Relaxed structures: Sr3CaO4

In Sr3CaO4, every Ca atom was replaced by Mg, Zn, Cd or Pb. Each began in the structure of Sr3CaO4, and the atoms and the lattice relaxed within its symmetry.

Sr3CaO4 (Pm-3m), relaxed in PBEsol (VASP):
{"group": "Pm-3m", "cell": {"a": 5.058}, "sites": [["Ca", "1a", 0, 0, 0], ["O", "1b", 0.5, 0.5, 0.5], ["O", "3d", 0, 0, 0.5], ["Sr", "3c", 0, 0.5, 0.5]]}

Sr3CaO4 (Pm-3m), relaxed in PBEsol+U (Quantum ESPRESSO):
{"group": "Pm-3m", "cell": {"a": 5.047}, "sites": [["Ca", "1a", 0, 0, 0], ["O", "1b", 0.5, 0.5, 0.5], ["O", "3d", 0, 0, 0.5], ["Sr", "3c", 0, 0.5, 0.5]]}

Sr3CaO4 (Pm-3m), relaxed in TM (VASP):
{"group": "Pm-3m", "cell": {"a": 5.094}, "sites": [["Ca", "1a", 0, 0, 0], ["O", "1b", 0.5, 0.5, 0.5], ["O", "3d", 0, 0, 0.5], ["Sr", "3c", 0, 0.5, 0.5]]}

Sr3CaO4 (Pm-3m), relaxed in HSE03 (VASP):
{"group": "Pm-3m", "cell": {"a": 5.088}, "sites": [["Ca", "1a", 0, 0, 0], ["O", "1b", 0.5, 0.5, 0.5], ["O", "3d", 0, 0, 0.5], ["Sr", "3c", 0, 0.5, 0.5]]}

Sr3MgO4 (Pm-3m), unstable to distortion according to a learned potential, relaxed in PBEsol (VASP):
{"group": "Pm-3m", "cell": {"a": 4.987}, "sites": [["Mg", "1a", 0, 0, 0], ["O", "1b", 0.5, 0.5, 0.5], ["O", "3d", 0, 0, 0.5], ["Sr", "3c", 0, 0.5, 0.5]]}

Sr3MgO4 (Pm-3m), unstable to distortion according to a learned potential, relaxed in PBEsol+U (Quantum ESPRESSO):
{"group": "Pm-3m", "cell": {"a": 4.977}, "sites": [["Mg", "1a", 0, 0, 0], ["O", "1b", 0.5, 0.5, 0.5], ["O", "3d", 0, 0, 0.5], ["Sr", "3c", 0, 0.5, 0.5]]}

Sr3MgO4 (Pm-3m), unstable to distortion according to a learned potential, relaxed in r2SCAN (VASP):
{"group": "Pm-3m", "cell": {"a": 5.013}, "sites": [["Mg", "1a", 0, 0, 0], ["O", "1b", 0.5, 0.5, 0.5], ["O", "3d", 0, 0, 0.5], ["Sr", "3c", 0, 0.5, 0.5]]}

Sr3MgO4 (Pm-3m), unstable to distortion according to a learned potential, relaxed in HSE06 (VASP):
{"group": "Pm-3m", "cell": {"a": 5.006}, "sites": [["Mg", "1a", 0, 0, 0], ["O", "1b", 0.5, 0.5, 0.5], ["O", "3d", 0, 0, 0.5], ["Sr", "3c", 0, 0.5, 0.5]]}

Sr3MgO4 (Pm-3m), unstable to distortion according to a learned potential, relaxed in HSE03 (VASP):
{"group": "Pm-3m", "cell": {"a": 5.008}, "sites": [["Mg", "1a", 0, 0, 0], ["O", "1b", 0.5, 0.5, 0.5], ["O", "3d", 0, 0, 0.5], ["Sr", "3c", 0, 0.5, 0.5]]}

Sr3ZnO4 (Pm-3m), unstable to distortion according to a learned potential, relaxed in PBEsol+U (Quantum ESPRESSO):
{"group": "Pm-3m", "cell": {"a": 4.969}, "sites": [["O", "1b", 0.5, 0.5, 0.5], ["O", "3d", 0, 0, 0.5], ["Sr", "3c", 0, 0.5, 0.5], ["Zn", "1a", 0, 0, 0]]}

Sr3ZnO4 (Pm-3m), unstable to distortion according to a learned potential, relaxed in r2SCAN (VASP):
{"group": "Pm-3m", "cell": {"a": 5.009}, "sites": [["O", "1b", 0.5, 0.5, 0.5], ["O", "3d", 0, 0, 0.5], ["Sr", "3c", 0, 0.5, 0.5], ["Zn", "1a", 0, 0, 0]]}

Sr3ZnO4 (Pm-3m), unstable to distortion according to a learned potential, relaxed in TM (VASP):
{"group": "Pm-3m", "cell": {"a": 5.013}, "sites": [["O", "1b", 0.5, 0.5, 0.5], ["O", "3d", 0, 0, 0.5], ["Sr", "3c", 0, 0.5, 0.5], ["Zn", "1a", 0, 0, 0]]}

Sr3ZnO4 (Pm-3m), unstable to distortion according to a learned potential, relaxed in HSE06 (VASP):
{"group": "Pm-3m", "cell": {"a": 5.001}, "sites": [["O", "1b", 0.5, 0.5, 0.5], ["O", "3d", 0, 0, 0.5], ["Sr", "3c", 0, 0.5, 0.5], ["Zn", "1a", 0, 0, 0]]}

Sr3ZnO4 (Pm-3m), unstable to distortion according to a learned potential, relaxed in HSE03 (VASP):
{"group": "Pm-3m", "cell": {"a": 5.003}, "sites": [["O", "1b", 0.5, 0.5, 0.5], ["O", "3d", 0, 0, 0.5], ["Sr", "3c", 0, 0.5, 0.5], ["Zn", "1a", 0, 0, 0]]}

Sr3CdO4 (Pm-3m), unstable to distortion according to a learned potential, relaxed in PBEsol (VASP):
{"group": "Pm-3m", "cell": {"a": 5.034}, "sites": [["Cd", "1a", 0, 0, 0], ["O", "1b", 0.5, 0.5, 0.5], ["O", "3d", 0, 0, 0.5], ["Sr", "3c", 0, 0.5, 0.5]]}

Sr3CdO4 (Pm-3m), unstable to distortion according to a learned potential, relaxed in PBEsol+U (Quantum ESPRESSO):
{"group": "Pm-3m", "cell": {"a": 5.024}, "sites": [["Cd", "1a", 0, 0, 0], ["O", "1b", 0.5, 0.5, 0.5], ["O", "3d", 0, 0, 0.5], ["Sr", "3c", 0, 0.5, 0.5]]}

Sr3CdO4 (Pm-3m), unstable to distortion according to a learned potential, relaxed in r2SCAN (VASP):
{"group": "Pm-3m", "cell": {"a": 5.065}, "sites": [["Cd", "1a", 0, 0, 0], ["O", "1b", 0.5, 0.5, 0.5], ["O", "3d", 0, 0, 0.5], ["Sr", "3c", 0, 0.5, 0.5]]}

Sr3CdO4 (Pm-3m), unstable to distortion according to a learned potential, relaxed in TM (VASP):
{"group": "Pm-3m", "cell": {"a": 5.065}, "sites": [["Cd", "1a", 0, 0, 0], ["O", "1b", 0.5, 0.5, 0.5], ["O", "3d", 0, 0, 0.5], ["Sr", "3c", 0, 0.5, 0.5]]}

Sr3CdO4 (Pm-3m), unstable to distortion according to a learned potential, relaxed in HSE06 (VASP):
{"group": "Pm-3m", "cell": {"a": 5.059}, "sites": [["Cd", "1a", 0, 0, 0], ["O", "1b", 0.5, 0.5, 0.5], ["O", "3d", 0, 0, 0.5], ["Sr", "3c", 0, 0.5, 0.5]]}

Sr3CdO4 (Pm-3m), unstable to distortion according to a learned potential, relaxed in HSE03 (VASP):
{"group": "Pm-3m", "cell": {"a": 5.062}, "sites": [["Cd", "1a", 0, 0, 0], ["O", "1b", 0.5, 0.5, 0.5], ["O", "3d", 0, 0, 0.5], ["Sr", "3c", 0, 0.5, 0.5]]}

Sr3PbO4 (Pm-3m), unstable to distortion according to a learned potential, relaxed in PBEsol (VASP):
{"group": "Pm-3m", "cell": {"a": 5.142}, "sites": [["O", "1b", 0.5, 0.5, 0.5], ["O", "3d", 0, 0, 0.5], ["Pb", "1a", 0, 0, 0], ["Sr", "3c", 0, 0.5, 0.5]]}

Sr3PbO4 (Pm-3m), unstable to distortion according to a learned potential, relaxed in PBEsol+U (Quantum ESPRESSO):
{"group": "Pm-3m", "cell": {"a": 5.133}, "sites": [["O", "1b", 0.5, 0.5, 0.5], ["O", "3d", 0, 0, 0.5], ["Pb", "1a", 0, 0, 0], ["Sr", "3c", 0, 0.5, 0.5]]}

Sr3PbO4 (Pm-3m), unstable to distortion according to a learned potential, relaxed in r2SCAN (VASP):
{"group": "Pm-3m", "cell": {"a": 5.177}, "sites": [["O", "1b", 0.5, 0.5, 0.5], ["O", "3d", 0, 0, 0.5], ["Pb", "1a", 0, 0, 0], ["Sr", "3c", 0, 0.5, 0.5]]}

Sr3PbO4 (Pm-3m), unstable to distortion according to a learned potential, relaxed in TM (VASP):
{"group": "Pm-3m", "cell": {"a": 5.173}, "sites": [["O", "1b", 0.5, 0.5, 0.5], ["O", "3d", 0, 0, 0.5], ["Pb", "1a", 0, 0, 0], ["Sr", "3c", 0, 0.5, 0.5]]}

Sr3PbO4 (Pm-3m), unstable to distortion according to a learned potential, relaxed in HSE06 (VASP):
{"group": "Pm-3m", "cell": {"a": 5.173}, "sites": [["O", "1b", 0.5, 0.5, 0.5], ["O", "3d", 0, 0, 0.5], ["Pb", "1a", 0, 0, 0], ["Sr", "3c", 0, 0.5, 0.5]]}

Sr3PbO4 (Pm-3m), unstable to distortion according to a learned potential, relaxed in HSE03 (VASP):
{"group": "Pm-3m", "cell": {"a": 5.175}, "sites": [["O", "1b", 0.5, 0.5, 0.5], ["O", "3d", 0, 0, 0.5], ["Pb", "1a", 0, 0, 0], ["Sr", "3c", 0, 0.5, 0.5]]}

Sr3PbO4 (Pm-3m), held on the lattice of Sr3CaO4, relaxed in PBEsol (VASP):
{"group": "Pm-3m", "cell": {"a": 5.058}, "sites": [["O", "1b", 0.5, 0.5, 0.5], ["O", "3d", 0, 0, 0.5], ["Pb", "1a", 0, 0, 0], ["Sr", "3c", 0, 0.5, 0.5]]}

Sr3PbO4 (Pm-3m), held on the lattice of Sr3CaO4, relaxed in PBEsol+U (Quantum ESPRESSO):
{"group": "Pm-3m", "cell": {"a": 5.047}, "sites": [["O", "1b", 0.5, 0.5, 0.5], ["O", "3d", 0, 0, 0.5], ["Pb", "1a", 0, 0, 0], ["Sr", "3c", 0, 0.5, 0.5]]}

Sr3PbO4 (Pm-3m), held on the lattice of Sr3CaO4, relaxed in r2SCAN (VASP):
{"group": "Pm-3m", "cell": {"a": 5.092}, "sites": [["O", "1b", 0.5, 0.5, 0.5], ["O", "3d", 0, 0, 0.5], ["Pb", "1a", 0, 0, 0], ["Sr", "3c", 0, 0.5, 0.5]]}

Sr3PbO4 (Pm-3m), held on the lattice of Sr3CaO4, relaxed in TM (VASP):
{"group": "Pm-3m", "cell": {"a": 5.094}, "sites": [["O", "1b", 0.5, 0.5, 0.5], ["O", "3d", 0, 0, 0.5], ["Pb", "1a", 0, 0, 0], ["Sr", "3c", 0, 0.5, 0.5]]}

Sr3PbO4 (Pm-3m), held on the lattice of Sr3CaO4, relaxed in HSE06 (VASP):
{"group": "Pm-3m", "cell": {"a": 5.087}, "sites": [["O", "1b", 0.5, 0.5, 0.5], ["O", "3d", 0, 0, 0.5], ["Pb", "1a", 0, 0, 0], ["Sr", "3c", 0, 0.5, 0.5]]}

Sr3PbO4 (Pm-3m), held on the lattice of Sr3CaO4, relaxed in HSE03 (VASP):
{"group": "Pm-3m", "cell": {"a": 5.09}, "sites": [["O", "1b", 0.5, 0.5, 0.5], ["O", "3d", 0, 0, 0.5], ["Pb", "1a", 0, 0, 0], ["Sr", "3c", 0, 0.5, 0.5]]}
